Relaxed structures: Cu8Ge

In Cu8Ge, a fraction x of the Cu atoms was replaced by Ag. Every composition used one cell of 9 atoms with 8 of these sites, and the atoms and the lattice relaxed.

Cu8Ge (I4/mmm), relaxed in r2SCAN+D3(BJ) (our DFT code):
{"group": "I4/mmm", "cell": {"a": 7.587, "c": 3.615}, "sites": [["Cu", "8h", 0.1681, 0.1681, 0.5], ["Cu", "8i", 0, 0.3353, 0], ["Ge", "2a", 0, 0, 0]]}

Cu8Ge (I4/mmm), relaxed in HSE06 (our DFT code):
{"group": "I4/mmm", "cell": {"a": 7.763, "c": 3.676}, "sites": [["Cu", "8h", 0.1676, 0.1676, 0.5], ["Cu", "8i", 0, 0.335, 0], ["Ge", "2a", 0, 0, 0]]}

Cu8Ge (I4/mmm), relaxed in vdW-DF-cx (SIESTA):
{"group": "I4/mmm", "cell": {"a": 7.638, "c": 3.654}, "sites": [["Cu", "8h", 0.1694, 0.1694, 0.5], ["Cu", "8i", 0, 0.3361, 0], ["Ge", "2a", 0, 0, 0]]}

Cu6Ag2Ge (Imm2), relaxed in PBEsol (our DFT code):
{"group": "Imm2", "cell": {"a": 3.714, "b": 7.937, "c": 7.966}, "sites": [["Ag", "4d", 0, 0.3279, 0.6702], ["Cu", "2a", 0, 0, 0.3505], ["Cu", "2a", 0, 0, 0.6626], ["Cu", "4d", 0, 0.3376, 0.3325], ["Cu", "4d", 0, 0.3417, 0.0013], ["Ge", "2a", 0, 0, 0.979]]}

Cu6Ag2Ge (Imm2), relaxed in HSE06 (our DFT code):
{"group": "Imm2", "cell": {"a": 3.771, "b": 8.088, "c": 8.118}, "sites": [["Ag", "4d", 0, 0.3279, 0.6699], ["Cu", "2a", 0, 0, 0.3498], ["Cu", "2a", 0, 0, 0.6633], ["Cu", "4d", 0, 0.3381, 0.3331], ["Cu", "4d", 0, 0.341, 0.0008], ["Ge", "2a", 0, 0, 0.9792]]}

Cu4Ag4Ge (I4/mmm), relaxed in PBEsol (our DFT code):
{"group": "I4/mmm", "cell": {"a": 8.182, "c": 3.866}, "sites": [["Ag", "8h", 0.1687, 0.1687, 0.5], ["Cu", "8i", 0, 0.3484, 0], ["Ge", "2a", 0, 0, 0]]}

Cu4Ag4Ge (I4/mmm), relaxed in r2SCAN+D3(BJ) (our DFT code):
{"group": "I4/mmm", "cell": {"a": 8.167, "c": 3.885}, "sites": [["Ag", "8h", 0.1689, 0.1689, 0.5], ["Cu", "8i", 0, 0.3489, 0], ["Ge", "2a", 0, 0, 0]]}

Cu4Ag4Ge (I4/mmm), relaxed in HSE06 (our DFT code):
{"group": "I4/mmm", "cell": {"a": 8.33, "c": 3.938}, "sites": [["Ag", "8h", 0.1686, 0.1686, 0.5], ["Cu", "8i", 0, 0.3474, 0], ["Ge", "2a", 0, 0, 0]]}

Cu4Ag4Ge (I4/mmm), relaxed in vdW-DF-cx (SIESTA):
{"group": "I4/mmm", "cell": {"a": 8.211, "c": 3.884}, "sites": [["Ag", "8h", 0.1692, 0.1692, 0.5], ["Cu", "8i", 0, 0.3485, 0], ["Ge", "2a", 0, 0, 0]]}

CuAg7Ge (Imm2), relaxed in PBEsol (our DFT code):
{"group": "Imm2", "cell": {"a": 4.001, "b": 8.532, "c": 8.505}, "sites": [["Ag", "2a", 0, 0, 0.3368], ["Ag", "4d", 0, 0.3308, 0.6664], ["Ag", "4d", 0, 0.337, 0.0041], ["Ag", "4d", 0, 0.337, 0.3309], ["Cu", "2a", 0, 0, 0.6691], ["Ge", "2a", 0, 0, 0.9914]]}

CuAg7Ge (Imm2), relaxed in HSE06 (our DFT code):
{"group": "Imm2", "cell": {"a": 4.068, "b": 8.701, "c": 8.676}, "sites": [["Ag", "2a", 0, 0, 0.3366], ["Ag", "4d", 0, 0.3313, 0.666], ["Ag", "4d", 0, 0.3369, 0.0039], ["Ag", "4d", 0, 0.3371, 0.3311], ["Cu", "2a", 0, 0, 0.6698], ["Ge", "2a", 0, 0, 0.9914]]}

Ag8Ge (I4/mmm), relaxed in r2SCAN+D3(BJ) (our DFT code):
{"group": "I4/mmm", "cell": {"a": 8.635, "c": 4.074}, "sites": [["Ag", "8h", 0.1662, 0.1662, 0.5], ["Ag", "8i", 0, 0.3332, 0], ["Ge", "2a", 0, 0, 0]]}

Ag8Ge (I4/mmm), relaxed in HSE06 (our DFT code):
{"group": "I4/mmm", "cell": {"a": 8.781, "c": 4.122}, "sites": [["Ag", "8h", 0.166, 0.166, 0.5], ["Ag", "8i", 0, 0.3331, 0], ["Ge", "2a", 0, 0, 0]]}

Ag8Ge (I4/mmm), relaxed in vdW-DF-cx (SIESTA):
{"group": "I4/mmm", "cell": {"a": 8.647, "c": 4.068}, "sites": [["Ag", "8h", 0.1671, 0.1671, 0.5], ["Ag", "8i", 0, 0.3338, 0], ["Ge", "2a", 0, 0, 0]]}
